Triclinic La9Pd5Pt from first principles

This crystal was modelled from La3Pt2 (R-3) by replacing 83.3% of the Pt by Pd in an ordered pattern.

VASP relaxed the cell in r2SCAN, with PBE PAW potentials (Pd, La, Pt), a 450 eV cutoff, Gaussian smearing of 0.1 eV. A copy was also relaxed with PBEsol (VASP) and the machine-learned potential SevenNet-l3i5.

Computing times, on virtual CPUs of a shared server
Method | k-points | One run
r2SCAN (VASP) | 4×4×4 | 4.7 min on 16 CPUs
PBEsol (VASP) | 4×4×4 | 3.5 min on 16 CPUs
SevenNet-l3i5 | n/a | under 1 s on 1 CPU
One run is the wall time to compute the 15-atom cell from scratch, at fixed geometry with those k-points, plus any analysis of its bands, orbitals and charges, which differs between methods.

The density of states is a broadened average over interpolated bands, and can be 20% or more from the value at the Fermi level itself.

Formation energy (eV/atom): r2SCAN gives −0.753, PBEsol gives −0.663, SevenNet-l3i5 gives −0.730
Volume per atom (Å³): r2SCAN gives 28.12, PBEsol gives 26.73, SevenNet-l3i5 gives 28.33
Bulk modulus (GPa): SevenNet-l3i5 gives 45
Density of states within 0.4 eV of E_F (states/eV per atom): r2SCAN gives 0.97, PBEsol gives 1.03

It has no band gap in r2SCAN.

At 0 K, SevenNet-l3i5 finds no imaginary vibration at the zone centre.

The crystal is triclinic (P1). Its primitive cell in POSCAR format:
La9Pd5Pt
1.0
4.5618 2.6152 5.7699
-4.6054 2.6389 5.7938
-0.0013 -5.3173 5.8109
La Pd Pt
9 5 1
Direct
0.001 0.9999 0.0003
0.7979 0.7984 0.7944
0.1975 0.2002 0.2057
0.3359 0.6074 0.8328
0.832 0.3312 0.6089
0.6121 0.8324 0.3357
0.6655 0.3877 0.1734
0.1655 0.6684 0.3907
0.3927 0.1707 0.6634
0.1631 0.9577 0.5892
0.5864 0.159 0.9591
0.9611 0.5879 0.1548
0.412 0.8429 0.0413
0.0427 0.4133 0.8395
0.8346 0.0429 0.4108